Hexagonal Ta6FeSb2 from first principles

This crystal was built from Zr6FeSb2 (P-62m) by replacing Zr by Ta.

We optimised the atoms and lattice with plane-wave r2SCAN in our DFT code, keeping the symmetry. For comparison we relaxed it with the hybrid HSE06 (our DFT code), PBEsol (our DFT code) and the machine-learned potential MACE-MPA-0.

Computing times, on virtual CPUs of a shared AMD EPYC server
Method | k-points | One run
r2SCAN (our DFT code) | 5×5×9 | 55 s on 1 CPU
PBEsol (our DFT code) | 5×5×9 | 33 s on 1 CPU
r2SCAN+rVV10 (VASP) | 5×5×9 | not given
r2SCAN-L (VASP) | 5×5×9 | not given
HISS (our DFT code) | 5×5×9 | 91 s on 6 CPUs
HSE06 (our DFT code) | 5×5×9 | 94 s on 6 CPUs
MACE-MPA-0 | n/a | under 1 s on 1 CPU
PBEsol+DMFT (w2dynamics) | 10×6×6 | not given
One run is the wall time to compute the 9-atom cell from scratch, at fixed geometry with those k-points, plus any analysis of its bands, orbitals and charges, which differs between methods. DMFT's k-points and times are for primitive cells, which can have fewer atoms, and one run covers its bands and all the iterations of its loop.

The properties listed below are for a state with no moment on Fe. HSE06 tends to make a metal's bands too wide and its moments too large, so a GGA is often nearer to measurement. The density of states is a broadened average over interpolated bands, and can be 20% or more from the value at the Fermi level itself. A review of the runs doubts the formation energy from HSE06 (our DFT code), as the reference from which the result counts may be unsound.

data_Ta6FeSb2
_symmetry_space_group_name_H-M 'P-62m'
_symmetry_Int_Tables_number 189
_cell_length_a 7.34
_cell_length_b 7.34
_cell_length_c 3.453
_cell_angle_alpha 90
_cell_angle_beta 90
_cell_angle_gamma 120
loop_
_atom_site_label
_atom_site_fract_x
_atom_site_fract_y
_atom_site_fract_z
Fe1 0 0 0
Ta1 0 0.6105 0
Ta2 0 0.2402 0.5
Sb1 0.3333 0.6667 0.5

Property | r2SCAN | HSE06 | PBEsol | MACE-MPA-0
Formation energy (eV/atom) | −0.007 | 0.025 | −0.074 | −0.032
Volume per atom (Å³) | 17.90 | 17.79 | 17.61 | 17.99
Bulk modulus (GPa) | 195 | 202 | 197 | 212
Density of states at E_F (states/eV per atom) | 0.55 | 0.43 | 0.60 | n/a
Shear modulus (GPa) | 74 | 79 | 73 | 69
Debye temperature from elasticity (K) | 291 | 300 | 288 | 281
Highest phonon at Γ (cm⁻¹) | n/a | 260 | 259 | 176

It has no band gap in r2SCAN, and the states at the Fermi level are mainly Ta d. It has none in HISS or HSE06 either. Dynamical mean-field theory (PBEsol+DMFT in w2dynamics; U = 6.6 eV and J = 0.82 eV on Fe d; a static U of 2 eV on Sb p) describes the paramagnet at 600 K. Such results depend on U and J, and some true Mott insulators stay metals. The paramagnet is a Fermi liquid. It has a mass enhancement of 1.0 and no large unscreened d moment.

At 0 K, PBEsol finds no imaginary vibration at the zone centre, though MACE-MPA-0 finds it unstable, with imaginary vibration in a supercell of 36 atoms (down to 26i cm⁻¹).